Relaxed structures: SrCaO2

Films of SrCaO2 with (110) faces were cut to different thicknesses. Each has the bulk's composition, and bare surfaces. Indices refer to the conventional cell of the ordered crystal (P4/mmm). On the cubic axes of the simpler crystal in which Ca and Sr aren't told apart, (110) is of the type {100}. The in-plane lattice was held at the bulk's, and all atoms relaxed.

SrCaO2 (P4/mmm), relaxed in HSE06:
{"group": "P4/mmm", "cell": {"a": 3.532, "c": 4.99}, "sites": [["Ca", "1d", 0.5, 0.5, 0.5], ["O", "1b", 0, 0, 0.5], ["O", "1c", 0.5, 0.5, 0], ["Sr", "1a", 0, 0, 0]]}

SrCaO2 (P4/mmm), relaxed in r2SCAN+D3(BJ)-ATM:
{"group": "P4/mmm", "cell": {"a": 3.523, "c": 4.978}, "sites": [["Ca", "1d", 0.5, 0.5, 0.5], ["O", "1b", 0, 0, 0.5], ["O", "1c", 0.5, 0.5, 0], ["Sr", "1a", 0, 0, 0]]}

The (110) surface of SrCaO2 (P4/mmm), 7.4 Å film, relaxed in HSE06:
12
Lattice="4.9902 0 0 0 4.9951 0 0 0 17.9654" pbc="T T F"
Sr 0 2.498 6.424
O 0 0 6.486
Ca 2.495 0 6.639
O 2.495 2.498 6.646
Sr 0 0 8.983
O 2.495 0 8.983
O 0 2.498 8.983
Ca 2.495 2.498 8.983
Ca 2.495 0 11.327
O 2.495 2.498 11.32
O 0 0 11.479
Sr 0 2.498 11.541

The (110) surface of SrCaO2 (P4/mmm), 7.4 Å film, relaxed in PBEsol:
12
Lattice="4.96 0 0 0 4.9653 0 0 0 17.9654" pbc="T T F"
Sr 0 2.483 6.439
O 0 0 6.509
Ca 2.48 0 6.656
O 2.48 2.483 6.667
Sr 0 0 8.983
O 2.48 0 8.983
O 0 2.483 8.983
Ca 2.48 2.483 8.983
Ca 2.48 0 11.309
O 2.48 2.483 11.298
O 0 0 11.457
Sr 0 2.483 11.526

The (110) surface of SrCaO2 (P4/mmm), 7.4 Å film, relaxed in r2SCAN:
12
Lattice="4.9931 0 0 0 4.9977 0 0 0 17.9654" pbc="T T F"
Sr 0 2.499 6.416
O 0 0 6.488
Ca 2.497 0 6.64
O 2.497 2.499 6.651
Sr 0 0 8.983
O 2.497 0 8.983
O 0 2.499 8.983
Ca 2.497 2.499 8.983
Ca 2.497 0 11.326
O 2.497 2.499 11.314
O 0 0 11.477
Sr 0 2.499 11.55

The (110) surface of SrCaO2 (P4/mmm), 7.4 Å film, relaxed in r2SCAN+D3(BJ)-ATM:
12
Lattice="4.9777 0 0 0 4.9822 0 0 0 17.9654" pbc="T T F"
Sr 0 2.491 6.416
O 0 0 6.489
Ca 2.489 0 6.642
O 2.489 2.491 6.653
Sr 0 0 8.983
O 2.489 0 8.983
O 0 2.491 8.983
Ca 2.489 2.491 8.983
Ca 2.489 0 11.324
O 2.489 2.491 11.312
O 0 0 11.476
Sr 0 2.491 11.549

The (110) surface of SrCaO2 (P4/mmm), 12.4 Å film, relaxed in HSE06:
20
Lattice="4.9902 0 0 0 4.9951 0 0 0 22.9307" pbc="T T F"
Sr 0 2.498 6.403
O 0 0 6.471
Ca 2.495 0 6.646
O 2.495 2.498 6.662
O 0 2.498 8.926
Sr 0 0 8.967
O 2.495 0 8.989
Ca 2.495 2.498 8.978
O 0 0 11.465
Ca 2.495 0 11.465
Sr 0 2.498 11.465
O 2.495 2.498 11.465
O 2.495 0 13.942
Sr 0 0 13.964
O 0 2.498 14.004
Ca 2.495 2.498 13.952
Ca 2.495 0 16.285
O 2.495 2.498 16.269
O 0 0 16.46
Sr 0 2.498 16.528

The (110) surface of SrCaO2 (P4/mmm), 12.4 Å film, relaxed in PBEsol:
20
Lattice="4.96 0 0 0 4.9653 0 0 0 22.9307" pbc="T T F"
Sr 0 2.483 6.431
O 0 0 6.509
Ca 2.48 0 6.679
O 2.48 2.483 6.701
O 0 2.483 8.938
Sr 0 0 8.982
O 2.48 0 9.005
Ca 2.48 2.483 8.995
O 0 0 11.465
Ca 2.48 0 11.465
Sr 0 2.483 11.465
O 2.48 2.483 11.465
Sr 0 0 13.949
O 2.48 0 13.926
Ca 2.48 2.483 13.935
O 0 2.483 13.993
O 2.48 2.483 16.23
Ca 2.48 0 16.251
O 0 0 16.422
Sr 0 2.483 16.499

The (110) surface of SrCaO2 (P4/mmm), 12.4 Å film, relaxed in r2SCAN:
20
Lattice="4.9931 0 0 0 4.9977 0 0 0 22.9307" pbc="T T F"
Sr 0 2.499 6.393
O 0 0 6.471
Ca 2.497 0 6.647
O 2.497 2.499 6.669
O 0 2.499 8.923
Sr 0 0 8.965
O 2.497 0 8.99
Ca 2.497 2.499 8.981
O 0 0 11.465
Ca 2.497 0 11.465
Sr 0 2.499 11.465
O 2.497 2.499 11.465
O 2.497 0 13.94
Sr 0 0 13.965
O 0 2.499 14.007
Ca 2.497 2.499 13.95
Ca 2.497 0 16.283
O 2.497 2.499 16.262
O 0 0 16.459
Sr 0 2.499 16.538

The (110) surface of SrCaO2 (P4/mmm), 12.4 Å film, relaxed in r2SCAN+D3(BJ)-ATM:
20
Lattice="4.9777 0 0 0 4.9822 0 0 0 22.9307" pbc="T T F"
Sr 0 2.491 6.4
O 0 0 6.479
Ca 2.489 0 6.658
O 2.489 2.491 6.679
O 0 2.491 8.929
Sr 0 0 8.972
O 2.489 0 8.999
Ca 2.489 2.491 8.989
O 0 0 11.465
Ca 2.489 0 11.465
Sr 0 2.491 11.465
O 2.489 2.491 11.465
O 2.489 0 13.932
Ca 2.489 2.491 13.942
Sr 0 0 13.959
O 0 2.491 14.002
Ca 2.489 0 16.273
O 2.489 2.491 16.252
O 0 0 16.452
Sr 0 2.491 16.531

The (110) surface of SrCaO2 (P4/mmm), 17.4 Å film, relaxed in HSE06:
28
Lattice="4.9902 0 0 0 4.9951 0 0 0 27.8961" pbc="T T F"
Sr 0 2.498 6.388
O 0 0 6.456
Ca 2.495 0 6.634
O 2.495 2.498 6.652
O 0 2.498 8.907
Sr 0 0 8.954
O 2.495 0 8.979
Ca 2.495 2.498 8.965
O 0 0 11.449
Sr 0 2.498 11.443
Ca 2.495 0 11.466
O 2.495 2.498 11.476
Sr 0 0 13.948
O 2.495 0 13.948
O 0 2.498 13.948
Ca 2.495 2.498 13.948
O 0 0 16.447
Ca 2.495 0 16.43
O 2.495 2.498 16.42
Sr 0 2.498 16.453
Sr 0 0 18.942
O 2.495 0 18.918
Ca 2.495 2.498 18.931
O 0 2.498 18.989
O 2.495 2.498 21.244
Ca 2.495 0 21.262
O 0 0 21.44
Sr 0 2.498 21.508

The (110) surface of SrCaO2 (P4/mmm), 17.4 Å film, relaxed in PBEsol:
28
Lattice="4.96 0 0 0 4.9653 0 0 0 27.8961" pbc="T T F"
Sr 0 2.483 6.431
O 0 0 6.509
Ca 2.48 0 6.683
O 2.48 2.483 6.706
O 0 2.483 8.932
Sr 0 0 8.984
O 2.48 0 9.01
Ca 2.48 2.483 8.997
O 0 0 11.465
Ca 2.48 0 11.483
Sr 0 2.483 11.457
O 2.48 2.483 11.494
Sr 0 0 13.948
O 2.48 0 13.948
O 0 2.483 13.948
Ca 2.48 2.483 13.948
O 0 0 16.431
Ca 2.48 0 16.413
Sr 0 2.483 16.439
O 2.48 2.483 16.402
Sr 0 0 18.912
O 2.48 0 18.886
Ca 2.48 2.483 18.9
O 0 2.483 18.964
Ca 2.48 0 21.213
O 2.48 2.483 21.19
O 0 0 21.387
Sr 0 2.483 21.465

The (110) surface of SrCaO2 (P4/mmm), 17.4 Å film, relaxed in r2SCAN:
28
Lattice="4.9931 0 0 0 4.9977 0 0 0 27.8961" pbc="T T F"
Sr 0 2.499 6.377
O 0 0 6.456
Ca 2.497 0 6.635
O 2.497 2.499 6.658
O 0 2.499 8.902
Sr 0 0 8.951
O 2.497 0 8.98
Ca 2.497 2.499 8.966
O 0 0 11.448
Sr 0 2.499 11.441
Ca 2.497 0 11.467
O 2.497 2.499 11.477
Sr 0 0 13.948
O 2.497 0 13.948
O 0 2.499 13.948
Ca 2.497 2.499 13.948
O 0 0 16.448
Ca 2.497 0 16.429
O 2.497 2.499 16.42
Sr 0 2.499 16.455
Sr 0 0 18.945
O 2.497 0 18.917
Ca 2.497 2.499 18.93
O 0 2.499 18.994
O 2.497 2.499 21.238
Ca 2.497 0 21.261
O 0 0 21.44
Sr 0 2.499 21.519

The (110) surface of SrCaO2 (P4/mmm), 17.4 Å film, relaxed in r2SCAN+D3(BJ)-ATM:
28
Lattice="4.9777 0 0 0 4.9822 0 0 0 27.8961" pbc="T T F"
Sr 0 2.491 6.391
O 0 0 6.471
Ca 2.489 0 6.653
O 2.489 2.491 6.675
O 0 2.491 8.914
Sr 0 0 8.965
O 2.489 0 8.996
Ca 2.489 2.491 8.983
Sr 0 2.491 11.447
O 0 0 11.455
Ca 2.489 0 11.474
O 2.489 2.491 11.484
Sr 0 0 13.948
O 2.489 0 13.948
O 0 2.491 13.948
Ca 2.489 2.491 13.948
O 0 0 16.441
Ca 2.489 0 16.422
Sr 0 2.491 16.449
O 2.489 2.491 16.412
Sr 0 0 18.931
O 2.489 0 18.9
Ca 2.489 2.491 18.914
O 0 2.491 18.982
Ca 2.489 0 21.243
O 2.489 2.491 21.221
O 0 0 21.425
Sr 0 2.491 21.505

The (110) surface of SrCaO2 (P4/mmm), 22.3 Å film, relaxed in HSE06:
36
Lattice="4.9902 0 0 0 4.9951 0 0 0 32.8614" pbc="T T F"
O 0 0 6.441
Sr 0 2.498 6.373
Ca 2.495 0 6.62
O 2.495 2.498 6.637
Sr 0 0 8.939
O 0 2.498 8.891
Ca 2.495 2.498 8.95
O 2.495 0 8.964
O 0 0 11.434
Sr 0 2.498 11.428
Ca 2.495 0 11.453
O 2.495 2.498 11.464
Sr 0 0 13.935
O 2.495 0 13.937
O 0 2.498 13.928
Ca 2.495 2.498 13.933
O 0 0 16.431
Ca 2.495 0 16.431
Sr 0 2.498 16.431
O 2.495 2.498 16.431
Sr 0 0 18.926
O 2.495 0 18.925
O 0 2.498 18.934
Ca 2.495 2.498 18.928
O 0 0 21.427
Ca 2.495 0 21.408
Sr 0 2.498 21.434
O 2.495 2.498 21.397
Sr 0 0 23.922
O 2.495 0 23.897
Ca 2.495 2.498 23.912
O 0 2.498 23.97
Ca 2.495 0 26.242
O 2.495 2.498 26.224
O 0 0 26.42
Sr 0 2.498 26.488

The (110) surface of SrCaO2 (P4/mmm), 22.3 Å film, relaxed in PBEsol:
36
Lattice="4.96 0 0 0 4.9653 0 0 0 32.8614" pbc="T T F"
Sr 0 2.483 6.431
O 0 0 6.51
Ca 2.48 0 6.684
O 2.48 2.483 6.707
O 0 2.483 8.931
Sr 0 0 8.985
O 2.48 0 9.011
Ca 2.48 2.483 8.997
O 0 0 11.465
Ca 2.48 0 11.486
Sr 0 2.483 11.456
O 2.48 2.483 11.499
O 0 2.483 13.941
Ca 2.48 2.483 13.948
Sr 0 0 13.95
O 2.48 0 13.952
O 0 0 16.431
Ca 2.48 0 16.431
Sr 0 2.483 16.431
O 2.48 2.483 16.431
Sr 0 0 18.911
O 2.48 0 18.909
O 0 2.483 18.92
Ca 2.48 2.483 18.913
O 0 0 21.396
Ca 2.48 0 21.376
Sr 0 2.483 21.406
O 2.48 2.483 21.363
Sr 0 0 23.877
O 2.48 0 23.85
O 0 2.483 23.931
Ca 2.48 2.483 23.865
Ca 2.48 0 26.177
O 2.48 2.483 26.154
O 0 0 26.352
Sr 0 2.483 26.43

The (110) surface of SrCaO2 (P4/mmm), 22.3 Å film, relaxed in r2SCAN:
36
Lattice="4.9931 0 0 0 4.9977 0 0 0 32.8614" pbc="T T F"
O 0 0 6.439
Sr 0 2.499 6.36
Ca 2.497 0 6.619
O 2.497 2.499 6.642
Sr 0 0 8.936
O 0 2.499 8.884
O 2.497 0 8.964
Ca 2.497 2.499 8.95
O 0 0 11.432
Sr 0 2.499 11.424
Ca 2.497 0 11.453
O 2.497 2.499 11.464
Sr 0 0 13.934
O 2.497 0 13.936
O 0 2.499 13.926
Ca 2.497 2.499 13.932
O 0 0 16.431
Ca 2.497 0 16.431
Sr 0 2.499 16.431
O 2.497 2.499 16.431
Sr 0 0 18.928
O 2.497 0 18.925
O 0 2.499 18.936
Ca 2.497 2.499 18.929
O 0 0 21.43
Ca 2.497 0 21.409
Sr 0 2.499 21.438
O 2.497 2.499 21.397
Sr 0 0 23.926
O 2.497 0 23.897
Ca 2.497 2.499 23.911
O 0 2.499 23.977
Ca 2.497 0 26.242
O 2.497 2.499 26.219
O 0 0 26.422
Sr 0 2.499 26.501

The (110) surface of SrCaO2 (P4/mmm), 22.3 Å film, relaxed in r2SCAN+D3(BJ)-ATM:
36
Lattice="4.9777 0 0 0 4.9822 0 0 0 32.8614" pbc="T T F"
Sr 0 2.491 6.383
O 0 0 6.463
Ca 2.489 0 6.646
O 2.489 2.491 6.668
O 0 2.491 8.905
Sr 0 0 8.957
O 2.489 0 8.989
Ca 2.489 2.491 8.974
O 0 0 11.447
Sr 0 2.491 11.438
Ca 2.489 0 11.469
O 2.489 2.491 11.48
Sr 0 0 13.941
O 2.489 0 13.945
O 0 2.491 13.933
Ca 2.489 2.491 13.94
O 0 0 16.431
Ca 2.489 0 16.431
Sr 0 2.491 16.431
O 2.489 2.491 16.431
Sr 0 0 18.92
O 2.489 0 18.917
O 0 2.491 18.928
Ca 2.489 2.491 18.921
O 0 0 21.415
Ca 2.489 0 21.393
Sr 0 2.491 21.423
O 2.489 2.491 21.381
Sr 0 0 23.904
O 2.489 0 23.872
Ca 2.489 2.491 23.887
O 0 2.491 23.956
Ca 2.489 0 26.216
O 2.489 2.491 26.193
O 0 0 26.399
Sr 0 2.491 26.479
